Relaxed structures: Sn2GeSe6

Biaxial strain was applied to a sheet of Sn2GeSe6 in its plane. Positive strain is tensile. Only the atoms relaxed in the strained cells.

A sheet of Sn2GeSe6, relaxed in PBEsol (VASP):
9
Lattice="6.4602 0 0 -3.2301 5.5947 0 0 0 16.1312" pbc="T T F"
Se 2.046 0 6.508
Se -1.023 1.772 6.508
Se 2.207 3.823 6.508
Ge 0 0 8.066
Sn 3.23 1.865 8.066
Sn 0 3.73 8.066
Se 4.414 0 9.623
Se 1.023 1.772 9.623
Se -2.207 3.823 9.623

A sheet of Sn2GeSe6, relaxed in LDA (GPAW):
9
Lattice="6.3948 0 0 -3.1974 5.538 0 0 0 16.1312" pbc="T T F"
Se 2.026 0 6.518
Se -1.013 1.754 6.518
Se 2.185 3.784 6.518
Ge 0 0 8.066
Sn 3.197 1.846 8.066
Sn 0 3.692 8.066
Se 4.369 0 9.613
Se 1.013 1.754 9.613
Se -2.185 3.784 9.613

A sheet of Sn2GeSe6, relaxed in TPSS (VASP):
9
Lattice="6.5321 0 0 -3.2661 5.657 0 0 0 16.1312" pbc="T T F"
Se 2.076 0 6.503
Se -1.038 1.798 6.503
Se 2.228 3.859 6.503
Ge 0 0 8.066
Sn 3.266 1.886 8.066
Sn 0 3.771 8.066
Se 4.456 0 9.628
Se 1.038 1.798 9.628
Se -2.228 3.859 9.628

A sheet of Sn2GeSe6, relaxed in PBE (CP2K):
9
Lattice="6.6127 0 0 -3.3063 5.7267 0 0 0 16.1312" pbc="T T F"
Se 2.095 0 6.49
Se -1.048 1.815 6.49
Se 2.259 3.912 6.49
Ge 0 0 8.066
Sn 3.306 1.909 8.066
Sn 0 3.818 8.066
Se 4.517 0 9.642
Se 1.048 1.815 9.642
Se -2.259 3.912 9.642

A sheet of Sn2GeSe6, +1.5% biaxial strain in its plane, relaxed in PBEsol (VASP):
9
Lattice="6.5573 0 0 -3.2787 5.6788 0 0 0 16.1312" pbc="T T F"
Se 2.078 0 6.525
Se -1.039 1.799 6.525
Se 2.24 3.879 6.525
Ge 0 0 8.066
Sn 3.279 1.893 8.066
Sn 0 3.786 8.066
Se 4.48 0 9.606
Se 1.039 1.799 9.606
Se -2.24 3.879 9.606

A sheet of Sn2GeSe6, +1.5% biaxial strain in its plane, relaxed in PBE (CP2K):
9
Lattice="6.7122 0 0 -3.3561 5.813 0 0 0 16.1312" pbc="T T F"
Se 2.128 0 6.505
Se -1.064 1.843 6.505
Se 2.292 3.97 6.505
Ge 0 0 8.066
Sn 3.356 1.938 8.066
Sn 0 3.875 8.066
Se 4.584 0 9.627
Se 1.064 1.843 9.627
Se -2.292 3.97 9.627

A sheet of Sn2GeSe6, +3% biaxial strain in its plane, relaxed in PBEsol (VASP):
9
Lattice="6.6543 0 0 -3.3271 5.7627 0 0 0 16.1312" pbc="T T F"
Se 2.109 0 6.542
Se -1.055 1.827 6.542
Se 2.272 3.936 6.542
Ge 0 0 8.066
Sn 3.327 1.921 8.066
Sn 0 3.842 8.066
Se 4.545 0 9.589
Se 1.055 1.827 9.589
Se -2.272 3.936 9.589

A sheet of Sn2GeSe6, +3% biaxial strain in its plane, relaxed in PBE (CP2K):
9
Lattice="6.8114 0 0 -3.4057 5.8989 0 0 0 16.1312" pbc="T T F"
Se 2.161 0 6.52
Se -1.081 1.872 6.52
Se 2.325 4.027 6.52
Ge 0 0 8.066
Sn 3.406 1.966 8.066
Sn 0 3.933 8.066
Se 4.65 0 9.611
Se 1.081 1.872 9.611
Se -2.325 4.027 9.611

A sheet of Sn2GeSe6, +6% biaxial strain in its plane, relaxed in PBEsol (VASP):
9
Lattice="6.8481 0 0 -3.424 5.9306 0 0 0 16.1312" pbc="T T F"
Se 2.176 0 6.58
Se -1.088 1.884 6.58
Se 2.336 4.046 6.58
Ge 0 0 8.066
Sn 3.424 1.977 8.066
Sn 0 3.954 8.066
Se 4.672 0 9.552
Se 1.088 1.884 9.552
Se -2.336 4.046 9.552

A sheet of Sn2GeSe6, +6% biaxial strain in its plane, relaxed in LDA (GPAW):
9
Lattice="6.7787 0 0 -3.3893 5.8705 0 0 0 16.1312" pbc="T T F"
Se 2.153 0 6.59
Se -1.076 1.864 6.59
Se 2.313 4.006 6.59
Ge 0 0 8.066
Sn 3.389 1.957 8.066
Sn 0 3.914 8.066
Se 4.626 0 9.541
Se 1.076 1.864 9.541
Se -2.313 4.006 9.541

A sheet of Sn2GeSe6, +6% biaxial strain in its plane, relaxed in TPSS (VASP):
9
Lattice="6.9243 0 0 -3.4622 5.9966 0 0 0 16.1312" pbc="T T F"
Se 2.209 0 6.576
Se -1.105 1.913 6.576
Se 2.357 4.083 6.576
Ge 0 0 8.066
Sn 3.462 1.999 8.066
Sn 0 3.998 8.066
Se 4.715 0 9.556
Se 1.105 1.913 9.556
Se -2.357 4.083 9.556

A sheet of Sn2GeSe6, +6% biaxial strain in its plane, relaxed in PBE (CP2K):
9
Lattice="7.0098 0 0 -3.5049 6.0707 0 0 0 16.1312" pbc="T T F"
Se 2.229 0 6.553
Se -1.114 1.93 6.553
Se 2.39 4.14 6.553
Ge 0 0 8.066
Sn 3.505 2.024 8.066
Sn 0 4.047 8.066
Se 4.781 0 9.579
Se 1.114 1.93 9.579
Se -2.39 4.14 9.579
